Cu2ZnGa2S5 (Cm)

Cu2ZnGa2S5 was modelled from Cu2ZnIn2S5 (Cm) by replacing In by Ga.

Method
We optimised the atoms and lattice with plane-wave PBEsol in VASP, keeping the symmetry. We then ran the hybrid HSE06 (VASP) on the result. For comparison we relaxed it with the machine-learned potential MACE-MPA-0+D3(BJ).

Computing times, on virtual CPUs of a shared Intel Xeon server
Method | k-points | One run
PBEsol (VASP) | 7×5×7 | 2.4 min on 4 CPUs
r2SCAN (VASP) | 7×5×7 | 9.2 min on 6 CPUs
HSE06 (VASP) | 4×3×4 | 8.9 min on 16 CPUs
MACE-MPA-0+D3(BJ) | n/a | under 1 s on 1 CPU
One run is the wall time to compute the 10-atom cell from scratch, at fixed geometry with those k-points, plus any analysis of its bands, orbitals and charges, which differs between methods.

The formation energy's elemental references include the S8 molecule.

Structure
The crystal is monoclinic (Cm). Its primitive cell in POSCAR format:
Cu2ZnGa2S5
1.0
0 3.7321 0
-1.4336 0 5.1143
9.6979 -1.866 -0.0315
S Cu Zn Ga
5 2 1 2
Direct
0.8999 0.6495 0.7997
0.7007 0.4453 0.4014
0.4977 0.2346 0.9954
0.3007 0.036 0.6014
0.099 0.8507 0.1981
0.9988 0.997 0.9977
0.8003 0.7931 0.6005
0.5954 0.5892 0.1907
0.4011 0.3937 0.8022
0.2013 0.1837 0.4026

Properties
Property | Method and value
Band gap (eV) | PBEsol gives 0.48, HSE06 gives 1.75
Formation energy (eV/atom) | PBEsol gives −0.643, MACE-MPA-0+D3(BJ) gives −0.688
Volume per atom (Å³) | PBEsol gives 18.49, MACE-MPA-0+D3(BJ) gives 18.73
Bulk modulus (GPa) | MACE-MPA-0+D3(BJ) gives 81

In PBEsol the gap is nearly direct; the valence edge is mainly Cu d and S p; the conduction edge is mainly S s and Ga s. In GPAW, PBEsol gives a band gap of 0.39 eV.

Stability
At 0 K, MACE-MPA-0+D3(BJ) finds no imaginary vibration in a supercell of 80 atoms.